Relaxed structures: Ti2V2CN3

In Ti2V2CN3, every Ti atom was replaced by Zr or Nb. Each began in the structure of Ti2V2CN3, and the atoms and the lattice relaxed within its symmetry.

Ti2V2CN3 (Cmmm), relaxed in PBEsol (VASP):
{"group": "Cmmm", "cell": {"a": 5.883, "b": 8.321, "c": 2.941}, "sites": [["C", "2d", 0, 0, 0.5], ["N", "2c", 0, 0.5, 0.5], ["N", "4e", 0.25, 0.25, 0], ["Ti", "4j", 0, 0.2519, 0.5], ["V", "4g", 0.2328, 0, 0]]}

Zr2V2CN3 (Cmmm), relaxed in PBEsol (VASP):
{"group": "Cmmm", "cell": {"a": 6.21, "b": 8.752, "c": 3.103}, "sites": [["C", "2d", 0, 0, 0.5], ["N", "2c", 0, 0.5, 0.5], ["N", "4e", 0.25, 0.25, 0], ["V", "4g", 0.2181, 0, 0], ["Zr", "4j", 0, 0.2574, 0.5]]}

Nb2V2CN3 (Cmmm), relaxed in r2SCAN (VASP):
{"group": "Cmmm", "cell": {"a": 6.098, "b": 8.577, "c": 3.042}, "sites": [["C", "2d", 0, 0, 0.5], ["N", "2c", 0, 0.5, 0.5], ["N", "4e", 0.25, 0.25, 0], ["Nb", "4j", 0, 0.2486, 0.5], ["V", "4g", 0.2262, 0, 0]]}

Zr2V2CN3 (Cmmm), held on the lattice of Ti2V2CN3, relaxed in r2SCAN (VASP):
{"group": "Cmmm", "cell": {"a": 5.928, "b": 8.385, "c": 2.965}, "sites": [["C", "2d", 0, 0, 0.5], ["N", "2c", 0, 0.5, 0.5], ["N", "4e", 0.25, 0.25, 0], ["V", "4g", 0.2271, 0, 0], ["Zr", "4j", 0, 0.2547, 0.5]]}

Zr2V2CN3 (Cmmm), held on the lattice of Ti2V2CN3, relaxed in PBEsol (VASP):
{"group": "Cmmm", "cell": {"a": 5.883, "b": 8.321, "c": 2.941}, "sites": [["C", "2d", 0, 0, 0.5], ["N", "2c", 0, 0.5, 0.5], ["N", "4e", 0.25, 0.25, 0], ["V", "4g", 0.2303, 0, 0], ["Zr", "4j", 0, 0.2546, 0.5]]}
